Tetragonal SrFe2AuGe from first principles

The starting structure is that of SrAu3Ge (P4/nmm), with the Au on one of its sites replaced by Fe.

VASP relaxed the atoms and the lattice in PBE, with PBE PAW potentials (Fe_pv, Ge_d, Sr_sv, Au), a 520 eV cutoff, Gaussian smearing of 0.1 eV and 5×5×2 k-points along the computed cell's own vectors. The spins are collinear and spin–orbit coupling is left out, so no moment has an orbital part. An atom's moment is the part within a sphere round it, so the atoms' moments needn't add up to the cell's. In a test, such moments on V to Ni lay typically 0.2 to 0.4 μB from measured ordered moments. In a test, a search of spin orders like the one below ended with antiparallel spins for three in four known antiferromagnets, and with parallel ones for seven in eight ferromagnets.

Computing times, on virtual CPUs of a shared Intel Xeon server
Method | k-points | Work | Runs | Total CPU time
PBE (VASP) | 5×5×2 | 1 cell of 20 atoms, relaxed | 9 | 6.1 h
A total includes any relaxation, mostly from another method's geometry, and further runs for band edges, spin states, other properties or references, whose cells and meshes can differ.

A machine-learned potential finds that the relaxed structure, once disturbed, distorts and gains about 38 meV per atom or more. The PBE formation energy is against the pure elements, each relaxed by the same method, and has no fitted corrections. In a test on known compounds, such values lay typically 0.05 eV per atom from measured enthalpies, and over 0.18 in one case of ten. It doesn't show whether the crystal is stable against other compounds.

The crystal is tetragonal (P4/nmm). Its 20-atom cell in POSCAR format:
SrFe2AuGe
1.0
5.6328 0 0
0 5.6328 0
0 0 12.1257
Fe Ge Sr Au
8 4 4 4
Direct
0.25 0.25 0.25
0.25 0.75 0.25
0.75 0.25 0.25
0.75 0.75 0.25
0.25 0.25 0.75
0.25 0.75 0.75
0.75 0.25 0.75
0.75 0.75 0.75
0.5 0 0.3728
0 0.5 0.1272
0.5 0 0.8728
0 0.5 0.6272
0.5 0.5 0
0 0 0
0.5 0.5 0.5
0 0 0.5
0.5 0 0.1013
0 0.5 0.3987
0.5 0 0.6013
0 0.5 0.8987

Spin moments in μB, in the same order of atoms:
PBE: 2.50 2.50 2.50 2.50 −2.50 −2.50 −2.50 −2.50 −0.08 −0.08 0.08 0.08 0.00 0.00 0.00 0.00 0.01 0.01 −0.01 −0.01

Property | Method and value
Net spin moment of the 20-atom cell | PBE gives 0.00 μB
Formation energy | PBE gives −0.093 eV/atom
Volume | PBE gives 19.24 Å³ per atom

In PBE the state given has antiparallel spins that cancel, and no gap or one of under 0.1 eV. Its spins started with sizes of 3 μB on Fe. The cell was doubled to hold this order. The crystal was first relaxed from a start with parallel spins, and two other patterns of signs were then tried at that geometry. The lower lay 16 meV per atom of Fe below the first state, so it was relaxed in its turn and is the one given. The first had parallel spins, with a net moment of 18.94 μB for this cell. An order that wasn't tried may lie lower. The relaxation kept the symmetry of the atoms and their starting spins. Any distortions of under 0.02 Å were then averaged out.